Relaxed structures: TiSe2

Sheets with different numbers of (0001) layers were taken from layered TiSe2, stacked as in the bulk. Each sheet stands free in vacuum, and its atoms and in-plane lattice relaxed.

TiSe2 (P-3m1), relaxed in rev-vdW-DF2 (Quantum ESPRESSO):
{"group": "P-3m1", "cell": {"a": 3.522, "c": 6.015}, "sites": [["Se", "2d", "1/3", "2/3", 0.2569], ["Ti", "1a", 0, 0, 0]]}

A sheet of TiSe2 (P-3m1), 1 layer, relaxed in rev-vdW-DF2 (Quantum ESPRESSO):
3
Lattice="3.513 0 0 -1.7565 3.0423 0 0 0 16.0963" pbc="T T F"
Se 1.756 1.014 6.497
Ti 0 0 8.048
Se 0 2.028 9.6

A sheet of TiSe2 (P-3m1), 1 layer, relaxed in optB88-vdW (CP2K):
3
Lattice="3.551 0 0 -1.7755 3.0753 0 0 0 16.0963" pbc="T T F"
Se 1.776 1.025 6.499
Ti 0 0 8.048
Se 0 2.05 9.597

A sheet of TiSe2 (P-3m1), 2 layers, relaxed in rev-vdW-DF2 (Quantum ESPRESSO):
6
Lattice="3.5146 0 0 -1.7573 3.0437 0 0 0 22.0882" pbc="T T F"
Se 1.757 1.015 6.452
Ti 0 0 8.008
Se 0 2.029 9.554
Se 1.757 1.015 12.534
Ti 0 0 14.08
Se 0 2.029 15.636

A sheet of TiSe2 (P-3m1), 2 layers, relaxed in optB88-vdW (CP2K):
6
Lattice="3.5547 0 0 -1.7773 3.0784 0 0 0 22.0882" pbc="T T F"
Se 1.777 1.026 6.41
Ti 0 0 7.962
Se 0 2.052 9.505
Se 1.777 1.026 12.583
Ti 0 0 14.126
Se 0 2.052 15.678

A sheet of TiSe2 (P-3m1), 3 layers, relaxed in rev-vdW-DF2 (Quantum ESPRESSO):
9
Lattice="3.515 0 0 -1.7575 3.0441 0 0 0 28.0801" pbc="T T F"
Se 1.758 1.015 6.422
Ti 0 0 7.979
Se 0 2.029 9.523
Se 1.758 1.015 12.49
Ti 0 0 14.04
Se 0 2.029 15.59
Se 1.758 1.015 18.557
Ti 0 0 20.101
Se 0 2.029 21.658

A sheet of TiSe2 (P-3m1), 3 layers, relaxed in optB88-vdW (CP2K):
9
Lattice="3.5568 0 0 -1.7784 3.0803 0 0 0 28.0801" pbc="T T F"
Se 1.778 1.027 6.333
Ti 0 0 7.884
Se 0 2.054 9.426
Se 1.778 1.027 12.494
Ti 0 0 14.04
Se 0 2.054 15.586
Se 1.778 1.027 18.654
Ti 0 0 20.196
Se 0 2.054 21.748
